Relaxed structures: Pt

In pure Pt, one Pt atom in 36 was replaced by Ga or Ru. All runs used one cell of 36 atoms, in which the atoms and the lattice relaxed.

Ga substituting for Pt in Pt (P63/mmc), 1 in 36, relaxed in PBEsol (VASP):
{"group": "P-6m2", "cell": {"a": 8.175, "c": 9.381}, "sites": [["Ga", "1a", 0, 0, 0], ["Pt", "1b", 0, 0, 0.5], ["Pt", "1c", "1/3", "2/3", 0], ["Pt", "1d", "1/3", "2/3", 0.5], ["Pt", "1e", "2/3", "1/3", 0], ["Pt", "1f", "2/3", "1/3", 0.5], ["Pt", "6l", 0.0008, 0.329, 0], ["Pt", "6m", 0, 0.3331, 0.5], ["Pt", "6n", 0.2224, 0.4448, 0.2494], ["Pt", "6n", 0.2226, 0.1113, 0.2474], ["Pt", "6n", 0.5556, 0.1112, 0.2488]]}

Ga substituting for Pt in Pt (P63/mmc), 1 in 36, relaxed in r2SCAN (VASP):
{"group": "P-6m2", "cell": {"a": 8.207, "c": 9.509}, "sites": [["Ga", "1a", 0, 0, 0], ["Pt", "1b", 0, 0, 0.5], ["Pt", "1c", "1/3", "2/3", 0], ["Pt", "1d", "1/3", "2/3", 0.5], ["Pt", "1e", "2/3", "1/3", 0], ["Pt", "1f", "2/3", "1/3", 0.5], ["Pt", "6l", 0.0009, 0.328, 0], ["Pt", "6m", 0.0001, 0.3331, 0.5], ["Pt", "6n", 0.2225, 0.445, 0.2492], ["Pt", "6n", 0.2227, 0.1114, 0.2472], ["Pt", "6n", 0.5556, 0.1112, 0.2487]]}

Ru substituting for Pt in Pt (P63/mmc), 1 in 36, relaxed in PBEsol (VASP):
{"group": "P-6m2", "cell": {"a": 8.181, "c": 9.36}, "sites": [["Pt", "1b", 0, 0, 0.5], ["Pt", "1c", "1/3", "2/3", 0], ["Pt", "1d", "1/3", "2/3", 0.5], ["Pt", "1e", "2/3", "1/3", 0], ["Pt", "1f", "2/3", "1/3", 0.5], ["Pt", "6l", 0.3312, 0.0005, 0], ["Pt", "6m", 0.3333, 0.0004, 0.5], ["Pt", "6n", 0.2202, 0.1101, 0.2465], ["Pt", "6n", 0.2224, 0.4449, 0.2501], ["Pt", "6n", 0.5554, 0.1108, 0.2495], ["Ru", "1a", 0, 0, 0]]}

Ru substituting for Pt in Pt (P63/mmc), 1 in 36, relaxed in r2SCAN (VASP):
{"group": "P-6m2", "cell": {"a": 8.213, "c": 9.488}, "sites": [["Pt", "1b", 0, 0, 0.5], ["Pt", "1c", "1/3", "2/3", 0], ["Pt", "1d", "1/3", "2/3", 0.5], ["Pt", "1e", "2/3", "1/3", 0], ["Pt", "1f", "2/3", "1/3", 0.5], ["Pt", "6l", 0.331, 0.0006, 0], ["Pt", "6m", 0.3334, 0.0005, 0.5], ["Pt", "6n", 0.22, 0.11, 0.2463], ["Pt", "6n", 0.2225, 0.445, 0.25], ["Pt", "6n", 0.5553, 0.1107, 0.2493], ["Ru", "1a", 0, 0, 0]]}
